Crystal record: Fe6PdNi (P4/mmm)

This crystal was built from Fe6PtNi (P4/mmm; itself made from Fe3Pt by substitution) by replacing Pt by Pd.

VASP relaxed the cell in PBEsol, with PBE PAW potentials (Fe, Ni, Pd), a 450 eV cutoff, Gaussian smearing of 0.1 eV. That geometry also served for r2SCAN (Quantum ESPRESSO). A copy was also relaxed with the machine-learned potential PET-OMat-S.

Computing times, on virtual CPUs of a shared Intel Xeon server
Method | k-points | One run
PBEsol (VASP) | 9×9×6 | not given
r2SCAN (Quantum ESPRESSO) | 9×9×6 | 12 min on 16 CPUs
PET-OMat-S | n/a | under 1 s on 1 CPU
One run is the wall time to compute the 8-atom cell from scratch, at fixed geometry with those k-points, plus any analysis of its bands, orbitals and charges, which differs between methods.

The density of states is a broadened average over interpolated bands, and can be 20% or more from the value at the Fermi level itself. Bulk Fe6PdNi was computed with parallel spins. At its relaxed geometry under PBEsol, the lower of two antiparallel starts ends about 55 meV per magnetic atom higher, and no other order was tried.

The crystal is tetragonal (P4/mmm). Its primitive cell in POSCAR format:
Fe6PdNi
1.0
-3.9029 0 0
0 -3.9029 0
0 0 6.1537
Fe Ni Pd
6 1 1
Direct
0.5 0.5 0
0.5 0 0.2622
0 0.5 0.2622
0.5 0.5 0.5
0.5 0 0.7378
0 0.5 0.7378
0 0 0.5
0 0 0

Property | Method and value
Formation energy (eV/atom) | PBEsol gives 0.078, PET-OMat-S gives 0.053
Spin moment per atom (μB) | PBEsol gives 2.10, r2SCAN gives 2.31
Volume per atom (Å³) | PBEsol gives 11.72, PET-OMat-S gives 12.22
Bulk modulus (GPa) | PET-OMat-S gives 145
Density of states at E_F (states/eV per atom) | PBEsol gives 1.01, r2SCAN gives 0.63

It has no band gap in PBEsol, and the states at the Fermi level are mainly Fe d.

At 0 K, PET-OMat-S finds no imaginary vibration in a supercell of 64 atoms. In PBEsol it is unstable against its elements.